Relaxed structures: Ti3Ta2NbRu6

One point defect at a time was put into Ti3Ta2NbRu6: Ta-on-Ru antisite (next to 4 Ta and 4 Ti); Nb-on-Ru antisite (next to 1 Nb, 3 Ta and 4 Ti). The perfect cell has 36 atoms. Its lattice was held, and the atoms relaxed.

Ti3Ta2NbRu6 (P-3m1), relaxed in r2SCAN+D3(BJ)-ATM+SOC:
{"group": "P-3m1", "cell": {"a": 4.391, "c": 10.769}, "sites": [["Nb", "1a", 0, 0, 0], ["Ru", "2c", 0, 0, 0.2518], ["Ru", "2d", "1/3", "2/3", 0.085], ["Ru", "2d", "1/3", "2/3", 0.583], ["Ta", "2d", "1/3", "2/3", 0.3328], ["Ti", "1b", 0, 0, 0.5], ["Ti", "2d", "1/3", "2/3", 0.8348]]}

A neutral Ta-on-Ru antisite (next to 4 Ta and 4 Ti) in Ti3Ta2NbRu6 (P-3m1), 36-atom cell, relaxed in r2SCAN:
{"group": "P31m", "cell": {"a": 7.623, "c": 10.794}, "sites": [["Nb", "3c", 0, 0.6669, 0], ["Ru", "1a", 0, 0, 0.9162], ["Ru", "2b", "1/3", "2/3", 0.4172], ["Ru", "2b", "1/3", "2/3", 0.9155], ["Ru", "3c", 0, 0.3333, 0.0826], ["Ru", "3c", 0, 0.3365, 0.5856], ["Ru", "3c", 0, 0.6642, 0.2484], ["Ru", "3c", 0, 0.6664, 0.7504], ["Ta", "1a", 0, 0, 0.4169], ["Ta", "1a", 0, 0, 0.6682], ["Ta", "2b", "1/3", "2/3", 0.667], ["Ta", "3c", 0, 0.3346, 0.3326], ["Ti", "1a", 0, 0, 0.1666], ["Ti", "2b", "1/3", "2/3", 0.1661], ["Ti", "3c", 0, 0.3325, 0.8338], ["Ti", "3c", 0, 0.6681, 0.4999]]}

A neutral Ta-on-Ru antisite (next to 4 Ta and 4 Ti) in Ti3Ta2NbRu6 (P-3m1), 36-atom cell, relaxed in PBEsol:
{"group": "P31m", "cell": {"a": 7.58, "c": 10.733}, "sites": [["Nb", "3c", 0, 0.6668, 0.9999], ["Ru", "1a", 0, 0, 0.0836], ["Ru", "2b", "1/3", "2/3", 0.0843], ["Ru", "2b", "1/3", "2/3", 0.5828], ["Ru", "3c", 0, 0.3334, 0.9176], ["Ru", "3c", 0, 0.3364, 0.4144], ["Ru", "3c", 0, 0.6643, 0.7517], ["Ru", "3c", 0, 0.6663, 0.2494], ["Ta", "1a", 0, 0, 0.3317], ["Ta", "1a", 0, 0, 0.5832], ["Ta", "2b", "1/3", "2/3", 0.333], ["Ta", "3c", 0, 0.3348, 0.6674], ["Ti", "1a", 0, 0, 0.8336], ["Ti", "2b", "1/3", "2/3", 0.8339], ["Ti", "3c", 0, 0.3326, 0.1662], ["Ti", "3c", 0, 0.6679, 0.5]]}

A neutral Ta-on-Ru antisite (next to 4 Ta and 4 Ti) in Ti3Ta2NbRu6 (P-3m1), 36-atom cell, relaxed in r2SCAN+D3(BJ)-ATM+SOC:
{"group": "P31m", "cell": {"a": 7.606, "c": 10.769}, "sites": [["Nb", "3c", 0, 0.667, 0], ["Ru", "1a", 0, 0, 0.9163], ["Ru", "2b", "1/3", "2/3", 0.4172], ["Ru", "2b", "1/3", "2/3", 0.9155], ["Ru", "3c", 0, 0.3334, 0.0826], ["Ru", "3c", 0, 0.3365, 0.5856], ["Ru", "3c", 0, 0.6643, 0.2485], ["Ru", "3c", 0, 0.6663, 0.7504], ["Ta", "1a", 0, 0, 0.4169], ["Ta", "1a", 0, 0, 0.6683], ["Ta", "2b", "1/3", "2/3", 0.6671], ["Ta", "3c", 0, 0.3347, 0.3326], ["Ti", "1a", 0, 0, 0.1666], ["Ti", "2b", "1/3", "2/3", 0.1662], ["Ti", "3c", 0, 0.3324, 0.8338], ["Ti", "3c", 0, 0.6681, 0.4999]]}

A neutral Nb-on-Ru antisite (next to 1 Nb, 3 Ta and 4 Ti) in Ti3Ta2NbRu6 (P-3m1), 36-atom cell, relaxed in r2SCAN:
{"group": "P31m", "cell": {"a": 7.623, "c": 10.794}, "sites": [["Nb", "1a", 0, 0, 0.0005], ["Nb", "1a", 0, 0, 0.2496], ["Nb", "2b", "1/3", "2/3", 0.9999], ["Ru", "1a", 0, 0, 0.7486], ["Ru", "2b", "1/3", "2/3", 0.2507], ["Ru", "2b", "1/3", "2/3", 0.7489], ["Ru", "3c", 0, 0.3335, 0.9142], ["Ru", "3c", 0, 0.3364, 0.4194], ["Ru", "3c", 0, 0.6622, 0.0818], ["Ru", "3c", 0, 0.667, 0.5849], ["Ta", "3c", 0, 0.3329, 0.6669], ["Ta", "3c", 0, 0.666, 0.3332], ["Ti", "1a", 0, 0, 0.4984], ["Ti", "2b", "1/3", "2/3", 0.4999], ["Ti", "3c", 0, 0.3313, 0.1668], ["Ti", "3c", 0, 0.668, 0.8342]]}

A neutral Nb-on-Ru antisite (next to 1 Nb, 3 Ta and 4 Ti) in Ti3Ta2NbRu6 (P-3m1), 36-atom cell, relaxed in PBEsol:
{"group": "P31m", "cell": {"a": 7.58, "c": 10.733}, "sites": [["Nb", "1a", 0, 0, 0.7506], ["Nb", "1a", 0, 0, 0.9996], ["Nb", "2b", "1/3", "2/3", 0.0001], ["Ru", "1a", 0, 0, 0.251], ["Ru", "2b", "1/3", "2/3", 0.2508], ["Ru", "2b", "1/3", "2/3", 0.7495], ["Ru", "3c", 0, 0.3335, 0.0855], ["Ru", "3c", 0, 0.3363, 0.5808], ["Ru", "3c", 0, 0.6624, 0.9183], ["Ru", "3c", 0, 0.6669, 0.4151], ["Ta", "3c", 0, 0.333, 0.3331], ["Ta", "3c", 0, 0.666, 0.6667], ["Ti", "1a", 0, 0, 0.5015], ["Ti", "2b", "1/3", "2/3", 0.5001], ["Ti", "3c", 0, 0.3315, 0.8334], ["Ti", "3c", 0, 0.6679, 0.1657]]}

A neutral Nb-on-Ru antisite (next to 1 Nb, 3 Ta and 4 Ti) in Ti3Ta2NbRu6 (P-3m1), 36-atom cell, relaxed in r2SCAN+D3(BJ)-ATM+SOC:
{"group": "P31m", "cell": {"a": 7.606, "c": 10.769}, "sites": [["Nb", "1a", 0, 0, 0.0005], ["Nb", "1a", 0, 0, 0.2495], ["Nb", "2b", "1/3", "2/3", 0.9999], ["Ru", "1a", 0, 0, 0.7486], ["Ru", "2b", "1/3", "2/3", 0.2507], ["Ru", "2b", "1/3", "2/3", 0.749], ["Ru", "3c", 0, 0.3335, 0.9143], ["Ru", "3c", 0, 0.3364, 0.4193], ["Ru", "3c", 0, 0.6622, 0.0818], ["Ru", "3c", 0, 0.6669, 0.5848], ["Ta", "3c", 0, 0.3329, 0.6669], ["Ta", "3c", 0, 0.6661, 0.3332], ["Ti", "1a", 0, 0, 0.4983], ["Ti", "2b", "1/3", "2/3", 0.4999], ["Ti", "3c", 0, 0.3312, 0.1668], ["Ti", "3c", 0, 0.6681, 0.8341]]}
